Relaxed structures: Zr4GaSnC2

Films of Zr4GaSnC2 with (11-20) faces were cut to different thicknesses. Each has the bulk's composition, and bare surfaces. The in-plane lattice was held at the bulk's, and all atoms relaxed.

The (11-20) surface of Zr4GaSnC2 (P-6m2), 5.0 Å film, relaxed in r2SCAN:
24
Lattice="14.3764 0 0 0 5.8131 0 0 0 16.3219" pbc="T T F"
Zr 4.604 3.016 6.537
Zr 9.772 3.016 6.537
Zr 2.326 0.852 6.554
Zr 12.051 0.852 6.554
Sn 7.188 1.337 6.594
C 3.498 4.852 6.643
C 10.878 4.852 6.643
Ga 0 2.445 6.834
Ga 0 0.089 8.161
C 3.502 1.937 8.161
C 10.874 1.937 8.161
Zr 2.148 3.918 8.161
Sn 7.188 3.909 8.161
Zr 12.228 3.918 8.161
Zr 4.807 5.804 8.161
Zr 9.569 5.804 8.161
Ga 0 2.445 9.488
Sn 7.188 1.337 9.728
C 3.498 4.852 9.679
C 10.878 4.852 9.679
Zr 2.326 0.852 9.768
Zr 12.051 0.852 9.768
Zr 4.604 3.016 9.785
Zr 9.772 3.016 9.785

The (11-20) surface of Zr4GaSnC2 (P-6m2), 5.0 Å film, relaxed in PBEsol:
24
Lattice="14.3057 0 0 0 5.7533 0 0 0 16.3219" pbc="T T F"
Zr 2.302 0.847 6.582
Zr 12.004 0.847 6.582
Sn 7.153 1.287 6.619
Zr 4.613 2.981 6.584
Zr 9.693 2.981 6.584
C 3.479 4.802 6.648
C 10.827 4.802 6.648
Ga 0 2.446 6.844
Zr 4.776 0.005 8.161
Zr 9.529 0.005 8.161
Ga 0 0.05 8.161
C 3.469 1.921 8.161
C 10.837 1.921 8.161
Zr 2.153 3.871 8.161
Sn 7.153 3.907 8.161
Zr 12.153 3.871 8.161
Ga 0 2.446 9.478
Zr 2.302 0.847 9.74
Zr 12.004 0.847 9.74
Sn 7.153 1.287 9.703
Zr 4.613 2.981 9.738
Zr 9.693 2.981 9.738
C 3.479 4.802 9.674
C 10.827 4.802 9.674

The (11-20) surface of Zr4GaSnC2 (P-6m2), 6.6 Å film, relaxed in r2SCAN:
32
Lattice="14.3764 0 0 0 5.8131 0 0 0 17.9828" pbc="T T F"
Zr 2.311 0.855 6.511
Zr 12.066 0.855 6.511
Zr 4.623 3.071 6.495
Zr 9.753 3.071 6.495
Sn 7.188 1.292 6.71
C 3.463 4.869 6.672
C 10.913 4.869 6.672
Ga 0 2.284 7.441
Sn 7.188 4.066 7.774
Ga 0 5.641 7.889
C 3.525 1.956 8.064
C 10.851 1.956 8.064
Zr 4.771 0.012 8.189
Zr 9.605 0.012 8.189
Zr 2.187 3.911 8.223
Zr 12.19 3.911 8.223
Zr 2.187 1.004 9.76
Zr 12.19 1.004 9.76
Zr 4.771 2.918 9.794
Zr 9.605 2.918 9.794
C 3.525 4.862 9.919
C 10.851 4.862 9.919
Ga 0 2.734 10.094
Sn 7.188 1.159 10.209
Ga 0 5.191 10.542
C 3.463 1.962 11.311
C 10.913 1.962 11.311
Sn 7.188 4.198 11.273
Zr 4.623 0.165 11.488
Zr 9.753 0.165 11.488
Zr 2.311 3.762 11.472
Zr 12.066 3.762 11.472

The (11-20) surface of Zr4GaSnC2 (P-6m2), 6.6 Å film, relaxed in PBEsol:
32
Lattice="14.3057 0 0 0 5.7533 0 0 0 17.9828" pbc="T T F"
Zr 2.306 0.862 6.532
Zr 12 0.862 6.532
Zr 4.618 3.035 6.541
Zr 9.688 3.035 6.541
C 3.438 4.816 6.676
C 10.868 4.816 6.676
Sn 7.153 1.253 6.755
Ga 0 2.278 7.453
Sn 7.153 4.019 7.835
Ga 0 5.572 7.88
C 3.497 1.939 8.082
C 10.809 1.939 8.082
Zr 4.74 0.016 8.198
Zr 9.565 0.016 8.198
Zr 2.188 3.867 8.231
Zr 12.118 3.867 8.231
Zr 2.188 0.991 9.752
Zr 12.118 0.991 9.752
Zr 4.74 2.892 9.785
Zr 9.565 2.892 9.785
C 3.497 4.816 9.901
C 10.809 4.816 9.901
Sn 7.153 1.143 10.148
Ga 0 2.695 10.103
Ga 0 5.155 10.53
Sn 7.153 4.129 11.228
C 3.438 1.939 11.307
C 10.868 1.939 11.307
Zr 4.618 0.158 11.442
Zr 9.688 0.158 11.442
Zr 2.306 3.739 11.45
Zr 12 3.739 11.45

The (11-20) surface of Zr4GaSnC2 (P-6m2), 8.3 Å film, relaxed in r2SCAN:
40
Lattice="14.3764 0 0 0 5.8131 0 0 0 19.6437" pbc="T T F"
Sn 7.188 1.234 6.41
Zr 4.675 3.021 6.48
Zr 9.701 3.021 6.48
Zr 2.311 0.84 6.558
Zr 12.065 0.84 6.558
C 3.519 4.861 6.622
C 10.857 4.861 6.622
Ga 0 2.23 7.5
Sn 7.188 3.903 7.91
Ga 0 5.624 8.046
Zr 4.812 0.021 8.12
Zr 9.564 0.021 8.12
C 3.562 1.958 8.093
C 10.814 1.958 8.093
Zr 2.268 3.897 8.148
Zr 12.109 3.897 8.148
Zr 2.224 1.022 9.822
Zr 12.153 1.022 9.822
Sn 7.188 1.06 9.822
Zr 4.777 2.943 9.822
Zr 9.599 2.943 9.822
Ga 0 3.441 9.822
C 3.56 4.884 9.822
C 10.817 4.884 9.822
Zr 4.812 0.021 11.524
Zr 9.564 0.021 11.524
Zr 2.268 3.897 11.496
Zr 12.109 3.897 11.496
C 3.562 1.958 11.551
C 10.814 1.958 11.551
Ga 0 5.624 11.598
Sn 7.188 3.903 11.734
Ga 0 2.23 12.143
C 3.519 4.861 13.022
C 10.857 4.861 13.022
Zr 2.311 0.84 13.086
Zr 12.065 0.84 13.086
Sn 7.188 1.234 13.234
Zr 4.675 3.021 13.163
Zr 9.701 3.021 13.163

The (11-20) surface of Zr4GaSnC2 (P-6m2), 8.3 Å film, relaxed in PBEsol:
40
Lattice="14.3057 0 0 0 5.7533 0 0 0 19.6437" pbc="T T F"
Sn 7.153 1.191 6.474
Zr 4.669 2.981 6.539
Zr 9.637 2.981 6.539
Zr 2.313 0.847 6.583
Zr 11.993 0.847 6.583
C 3.499 4.81 6.644
C 10.806 4.81 6.644
Ga 0 2.235 7.468
Sn 7.153 3.872 7.962
Zr 4.782 0.021 8.143
Zr 9.524 0.021 8.143
C 3.531 1.939 8.119
C 10.775 1.939 8.119
Ga 0 5.576 8.08
Zr 2.255 3.86 8.163
Zr 12.05 3.86 8.163
Zr 2.217 1.013 9.822
Sn 7.153 1.039 9.822
Zr 12.089 1.013 9.822
Zr 4.749 2.915 9.822
Zr 9.557 2.915 9.822
Ga 0 3.335 9.822
C 3.522 4.835 9.822
C 10.783 4.835 9.822
Zr 4.782 0.021 11.501
Zr 9.524 0.021 11.501
C 3.531 1.939 11.525
C 10.775 1.939 11.525
Zr 2.255 3.86 11.481
Zr 12.05 3.86 11.481
Ga 0 5.576 11.563
Sn 7.153 3.872 11.681
Ga 0 2.235 12.176
C 3.499 4.81 13
C 10.806 4.81 13
Zr 2.313 0.847 13.061
Zr 11.993 0.847 13.061
Zr 4.669 2.981 13.105
Zr 9.637 2.981 13.105
Sn 7.153 1.191 13.17
